MgGaAsO (Pca21)

This crystal was derived from MgGaNO (Pca21) by replacing N by As.

Our DFT code relaxed the cell in r2SCAN, with our DFT code's soft PAW datasets, plane waves to 500 eV, Gaussian smearing of 0.02 eV. That geometry also served for the hybrid HSE06 (VASP). A copy was also relaxed with PBEsol (our DFT code).

Computing times, on virtual CPUs of a shared Intel Xeon server
Method | k-points | One run
r2SCAN (our DFT code) | 4×4×5 | 2.9 min on 1 CPU
PBEsol (our DFT code) | 4×4×5 | 2.4 min on 1 CPU
r2SCAN (our DFT code, second run) | 4×4×5 | 1.8 min on 1 CPU
TASK (VASP) | 4×4×5 | not given
PBE0 (our DFT code) | 3×2×3 | 1.9 min on 2 CPUs
HSE06 (VASP) | 3×2×3 | not given
One run is the wall time to compute the 16-atom cell from scratch, at fixed geometry with those k-points, plus any analysis of its bands, orbitals and charges, which differs between methods.

data_MgGaAsO
_symmetry_space_group_name_H-M 'Pca21'
_symmetry_Int_Tables_number 29
_cell_length_a 6.245
_cell_length_b 7.185
_cell_length_c 6.006
_cell_angle_alpha 90
_cell_angle_beta 90
_cell_angle_gamma 90
loop_
_atom_site_label
_atom_site_fract_x
_atom_site_fract_y
_atom_site_fract_z
As1 0.4234 0.6524 0.1459
O1 0.4152 0.1035 0.1128
Mg1 0.3745 0.0761 0.4529
Ga1 0.0483 0.654 0.0461

Mg has 1 As at 2.60 and 3 O at 2.06 to 2.08 Å; Ga has 3 As at 2.41 to 2.42 and 1 O at 1.97 Å.

Property | r2SCAN | HSE06 | PBEsol
Band gap (eV) | 1.43 | 1.78 | 0.82
Formation energy (eV/atom) | −1.409 | n/a | −1.267
Volume per atom (Å³) | 16.84 | n/a | 16.77
Mean static permittivity | 12.2 | n/a | n/a
Bulk modulus (GPa) | n/a | n/a | 81
Harmonic-mean electron mass (m_e) | 0.198 | n/a | 0.148

In r2SCAN the gap is indirect. PBE0 typically makes a semiconductor's gap 0.5 eV too wide. The hybrid PBE0 in our DFT code disagrees on the band gap, giving 2.42 eV. TASK in the program VASP disagrees on the band gap, giving 2.41 eV.

At 0 K, r2SCAN finds no imaginary vibration at the zone centre.